Relaxed structures: Ge2SeTe

A uniaxial stress strained a sheet of Ge2SeTe in its plane, at right angles to a shortest lattice vector. Positive strain is tensile. The atoms and the rest of the lattice relaxed, so that the only stress is the imposed one.

A sheet of Ge2SeTe, relaxed in r2SCAN+rVV10 (VASP):
8
Lattice="0 4.0336 0 -4.3514 0 0 0 0 21.7968" pbc="T T F"
Se -1.944 3.025 6.521
Ge -3.63 1.008 6.569
Ge -1.652 3.025 9.035
Te -4.079 1.008 9.294
Te -1.929 3.025 12.503
Ge -0.005 1.008 12.761
Ge -2.378 3.025 15.228
Se -4.064 1.008 15.276

A sheet of Ge2SeTe, relaxed in rev-vdW-DF2 (Quantum ESPRESSO):
8
Lattice="0 4.076 0 -4.298 0 0 0 0 21.7968" pbc="T T F"
Se -1.914 3.057 6.498
Ge -3.635 1.019 6.592
Ge -1.677 3.057 9.056
Te -4.017 1.019 9.355
Te -1.918 3.057 12.441
Ge -4.258 1.019 12.741
Ge -2.3 3.057 15.205
Se -4.02 1.019 15.299

A sheet of Ge2SeTe, -2% uniaxial strain in its plane, at right angles to a shortest lattice vector, relaxed in r2SCAN+rVV10 (VASP) (doubtful: two programs disagree under rev-vdW-DF2):
8
Lattice="0 4.065 0 -4.2643 0 0 0 0 21.7968" pbc="T T F"
Se -1.922 3.049 6.52
Ge -3.605 1.016 6.583
Ge -1.664 3.049 9.039
Te -4.01 1.016 9.314
Te -1.878 3.049 12.483
Ge -4.224 1.016 12.758
Ge -2.284 3.049 15.213
Se -3.966 1.016 15.276

A sheet of Ge2SeTe, -2% uniaxial strain in its plane, at right angles to a shortest lattice vector, relaxed in rev-vdW-DF2 (Quantum ESPRESSO) (doubtful: two programs disagree under rev-vdW-DF2):
8
Lattice="0 4.1083 0 -4.2126 0 0 0 0 21.7968" pbc="T T F"
Se -1.876 3.081 6.491
Ge -3.598 1.027 6.597
Ge -1.655 3.081 9.05
Te -3.926 1.027 9.366
Te -1.891 3.081 12.431
Ge -4.162 1.027 12.747
Ge -2.219 3.081 15.199
Se -3.941 1.027 15.306

A sheet of Ge2SeTe, -1% uniaxial strain in its plane, at right angles to a shortest lattice vector, relaxed in r2SCAN+rVV10 (VASP) (doubtful: two programs disagree under rev-vdW-DF2):
8
Lattice="0 4.0479 0 -4.3078 0 0 0 0 21.7968" pbc="T T F"
Se -1.957 3.036 6.523
Ge -3.642 1.012 6.577
Ge -1.683 3.036 9.041
Te -4.068 1.012 9.305
Te -1.88 3.036 12.491
Ge -4.266 1.012 12.756
Ge -2.307 3.036 15.219
Se -3.991 1.012 15.274

A sheet of Ge2SeTe, -1% uniaxial strain in its plane, at right angles to a shortest lattice vector, relaxed in rev-vdW-DF2 (Quantum ESPRESSO) (doubtful: two programs disagree under rev-vdW-DF2):
8
Lattice="0 4.0907 0 -4.2556 0 0 0 0 21.7968" pbc="T T F"
Se -1.909 3.068 6.494
Ge -3.633 1.023 6.595
Ge -1.672 3.068 9.053
Te -3.979 1.023 9.362
Te -1.898 3.068 12.435
Ge -4.204 1.023 12.744
Ge -2.243 3.068 15.201
Se -3.967 1.023 15.303

A sheet of Ge2SeTe, +1% uniaxial strain in its plane, at right angles to a shortest lattice vector, relaxed in r2SCAN+rVV10 (VASP):
8
Lattice="0 4.0175 0 -4.3948 0 0 0 0 21.7968" pbc="T T F"
Se -1.989 3.013 6.519
Ge -3.678 1.004 6.557
Ge -1.681 3.013 9.033
Te -4.148 1.004 9.28
Te -1.92 3.013 12.517
Ge -4.387 1.004 12.764
Ge -2.391 3.013 15.24
Se -4.079 1.004 15.277

A sheet of Ge2SeTe, +1% uniaxial strain in its plane, at right angles to a shortest lattice vector, relaxed in rev-vdW-DF2 (Quantum ESPRESSO):
8
Lattice="0 4.0604 0 -4.3416 0 0 0 0 21.7968" pbc="T T F"
Se -1.944 3.045 6.5
Ge -3.667 1.015 6.587
Ge -1.69 3.045 9.056
Te -4.067 1.015 9.348
Te -1.928 3.045 12.449
Ge -4.305 1.015 12.74
Ge -2.328 3.045 15.209
Se -4.051 1.015 15.297

A sheet of Ge2SeTe, +2% uniaxial strain in its plane, at right angles to a shortest lattice vector, relaxed in r2SCAN+rVV10 (VASP):
8
Lattice="0 4.0023 0 -4.4384 0 0 0 0 21.7968" pbc="T T F"
Se -2.017 3.002 6.52
Ge -3.709 1.001 6.55
Ge -1.692 3.002 9.032
Te -4.199 1.001 9.269
Te -1.93 3.002 12.528
Ge -4.437 1.001 12.765
Ge -2.419 3.002 15.247
Se -4.111 1.001 15.276

A sheet of Ge2SeTe, +2% uniaxial strain in its plane, at right angles to a shortest lattice vector, relaxed in rev-vdW-DF2 (Quantum ESPRESSO):
8
Lattice="0 4.0443 0 -4.3846 0 0 0 0 21.7968" pbc="T T F"
Se -1.979 3.033 6.503
Ge -3.703 1.011 6.585
Ge -1.707 3.033 9.059
Te -4.123 1.011 9.342
Te -1.931 3.033 12.455
Ge -4.347 1.011 12.738
Ge -2.351 3.033 15.212
Se -4.075 1.011 15.293

A sheet of Ge2SeTe, +2% uniaxial strain in its plane, at right angles to a shortest lattice vector, other dimensions held, relaxed in r2SCAN+rVV10 (VASP) (doubtful: two programs disagree under rev-vdW-DF2):
8
Lattice="0 4.0335 0 -4.4384 0 0 0 0 21.7968" pbc="T T F"
Se -2.023 3.025 6.523
Ge -3.709 1.008 6.552
Ge -1.694 3.025 9.033
Te -4.205 1.008 9.266
Te -1.923 3.025 12.531
Ge -4.435 1.008 12.764
Ge -2.42 3.025 15.245
Se -4.105 1.008 15.273

A sheet of Ge2SeTe, +2% uniaxial strain in its plane, at right angles to a shortest lattice vector, other dimensions held, relaxed in rev-vdW-DF2 (Quantum ESPRESSO) (doubtful: two programs disagree under rev-vdW-DF2):
8
Lattice="0 4.0759 0 -4.3846 0 0 0 0 21.7968" pbc="T T F"
Se -1.986 3.057 6.507
Ge -3.704 1.019 6.585
Ge -1.71 3.057 9.06
Te -4.131 1.019 9.337
Te -1.924 3.057 12.459
Ge -4.344 1.019 12.736
Ge -2.35 3.057 15.212
Se -4.068 1.019 15.29
